Orthorhombic Pb4FeTaO8 from first principles

This crystal was modelled from Sr4FeTaO8 (Cmmm) by replacing Sr by Pb.

Structure relaxed by PBEsol in the program VASP. Also run on that structure: local-orbital PBE+U (GPAW; U = 4.0 eV on Fe 3d). Relaxed separately: the machine-learned potential SevenNet-l3i5.

Computing times, on virtual CPUs of a shared server
Method | k-points | One run
PBEsol (VASP) | 7×7×6 | not given
PBE+U (GPAW) | 7×7×6 | 20 min on 4 CPUs
r2SCAN (VASP) | 7×7×6 | not given
SevenNet-l3i5 | n/a | 1.3 s on 1 CPU
One run is the wall time to compute the 14-atom cell from scratch, at fixed geometry with those k-points, plus any analysis of its bands, orbitals and charges, which differs between methods.

A machine-learned potential finds that this structure, once disturbed, distorts and gains at least 24 meV per atom. The last PBEsol run on this cell left a force of 0.88 eV/Å and a stress of 4.5 GPa, so it isn't at rest in the electronic state that this run found. That state may be a false one, with values that are far off. PBEsol often misses the gap of magnetic compounds like this one. The spins were started parallel, and another order may lie lower.

Property | Method and value
Formation energy (eV/atom) | PBEsol gives −1.523
Spin moment per atom (μB) | PBEsol gives 0.13, PBE+U gives 0.36
Volume per atom (Å³) | PBEsol gives 14.31, SevenNet-l3i5 gives 14.95

It has no band gap in PBEsol. In GPAW, PBEsol converged to another spin state. r2SCAN in the program VASP disagrees on the band gap, giving 0.99 eV.

At 0 K, SevenNet-l3i5 finds it unstable, with imaginary vibration at the zone centre (down to 126i cm⁻¹).

The crystal is orthorhombic (Cmmm). Its primitive cell in fractional coordinates:
a, b, c = 7.015, 7.015, 5.581 Å; α, β, γ = 90°, 90°, 133.15°
O 0.7521 0.7521 0.7463
O 0.2479 0.2479 0.2537
O 0.2479 0.2479 0.7463
O 0.7521 0.7521 0.2537
O 0.8383 0.1617 0
O 0.3428 0.6572 0.5
O 0.6572 0.3428 0.5
O 0.1617 0.8383 0
Fe 0 0 0
Pb 0.6543 0.3457 0
Pb 0.1464 0.8536 0.5
Pb 0.8536 0.1464 0.5
Pb 0.3457 0.6543 0
Ta 0.5 0.5 0.5

Ta has 6 O at 1.97 to 2.02 Å; Fe has 6 O at 1.98 to 2.08 Å.